Relaxed structures: In3Ga4As7

One point defect at a time was put into In3Ga4As7: In vacancy; As-on-In antisite. The perfect cell has 28 atoms. Its lattice was held, and the atoms relaxed.

A neutral In vacancy in In3Ga4As7 (R3), 28-atom cell, relaxed in r2SCAN:
27
Lattice="5.4701 3.1582 -6.7682 -5.4701 3.1582 -6.7682 0 6.3164 6.7682" pbc="T T T"
In -2.269 5.77 -9.683
As 1.613 4.684 -7.29
As 0.631 8.531 -7.06
As -2.233 5.744 -7.012
Ga 3.861 4.949 -6.344
Ga -3.142 3.559 -6.247
Ga 0.059 6.271 -6.206
Ga -0.79 10.39 -6.246
As -3.081 3.37 -3.759
As 3.821 5.043 -3.85
As -0.526 10.303 -3.79
As 0.681 2.218 -3.667
As -0.011 6.31 -3.692
As -3.903 7.808 -3.661
As 3.021 9.142 -3.567
Ga -1.533 8.2 -2.975
Ga -0.841 4.045 -2.944
In -4.632 5.349 -2.938
Ga 2.344 6.845 -2.942
As -0.806 3.967 -0.456
As 2.436 6.82 -0.459
As -1.647 8.173 -0.485
In 0.779 8.69 0.429
In 1.594 4.513 0.476
In -2.381 5.848 0.562
Ga -0.098 6.323 3.953
As -0.008 6.318 6.461

A neutral In vacancy in In3Ga4As7 (R3), 28-atom cell, relaxed in PBEsol:
27
Lattice="5.4614 3.1532 -6.7465 -5.4614 3.1532 -6.7465 0 6.3063 6.7465" pbc="T T T"
In -2.255 5.753 -9.654
As 1.612 4.675 -7.37
As -2.228 5.727 -6.986
As 0.631 8.515 -7.039
Ga 3.834 4.93 -6.329
Ga -3.139 3.547 -6.207
Ga 0.075 6.245 -6.2
Ga -0.784 10.38 -6.21
As 3.814 5.037 -3.836
As 0.685 2.22 -3.66
As -3.101 3.283 -3.709
As -0.011 6.296 -3.685
As -0.451 10.305 -3.749
As -3.896 7.794 -3.645
As 2.953 9.199 -3.518
Ga -1.52 8.203 -2.978
Ga -0.856 4.037 -2.934
In -4.61 5.326 -2.94
Ga 2.342 6.853 -2.938
As 2.435 6.816 -0.451
As -1.643 8.154 -0.481
As -0.81 3.96 -0.445
In 0.782 8.697 0.42
In 1.593 4.505 0.472
In -2.379 5.837 0.586
Ga -0.118 6.311 3.924
As -0.007 6.309 6.438

A neutral As-on-In antisite in In3Ga4As7 (R3), 28-atom cell, relaxed in r2SCAN:
28
Lattice="5.4701 3.1582 -6.7682 -5.4701 3.1582 -6.7682 0 6.3164 6.7682" pbc="T T T"
As 1.586 4.515 -9.67
In -2.341 5.839 -9.673
In 0.76 8.572 -9.66
As 1.62 4.66 -7.026
As -2.235 5.762 -7.039
As 0.649 8.52 -7.036
Ga -3.129 3.589 -6.321
Ga 3.933 4.968 -6.302
Ga -0.794 10.377 -6.341
Ga 0.003 6.308 -6.162
As -3.016 3.62 -3.853
As -0.816 10.261 -3.896
As 3.82 5.045 -3.848
As 0.658 2.211 -3.663
As -0.016 6.312 -3.689
As -3.898 7.795 -3.656
As 3.221 8.966 -3.657
Ga -0.77 4.055 -2.922
Ga 2.313 6.784 -2.939
Ga -1.571 8.117 -2.948
As -0.793 3.965 -0.462
As 2.432 6.806 -0.487
As -1.634 8.193 -0.486
In 1.6 4.515 0.484
In -2.359 5.856 0.476
In 0.774 8.604 0.475
Ga 0.003 6.332 3.996
As 0 6.314 6.473

A neutral As-on-In antisite in In3Ga4As7 (R3), 28-atom cell, relaxed in PBEsol:
28
Lattice="5.4614 3.1532 -6.7465 -5.4614 3.1532 -6.7465 0 6.3063 6.7465" pbc="T T T"
As 1.584 4.509 -9.641
In -2.335 5.83 -9.641
In 0.756 8.56 -9.633
As 1.611 4.65 -7.022
As -2.237 5.753 -7.014
As 0.648 8.506 -7.015
Ga -3.128 3.582 -6.297
Ga 3.926 4.958 -6.289
Ga -0.787 10.364 -6.315
Ga 0 6.298 -6.146
As -0.8 10.247 -3.869
As -3.014 3.615 -3.835
As 3.81 5.036 -3.84
As 0.662 2.209 -3.655
As -0.014 6.3 -3.677
As -3.891 7.784 -3.645
As 3.214 8.952 -3.641
Ga -0.767 4.051 -2.914
Ga 2.309 6.772 -2.928
Ga -1.566 8.099 -2.937
As -0.792 3.961 -0.459
As 2.432 6.796 -0.479
As -1.633 8.177 -0.48
In 1.596 4.509 0.482
In -2.358 5.846 0.477
In 0.771 8.589 0.469
Ga 0.004 6.322 3.982
As -0.001 6.304 6.453
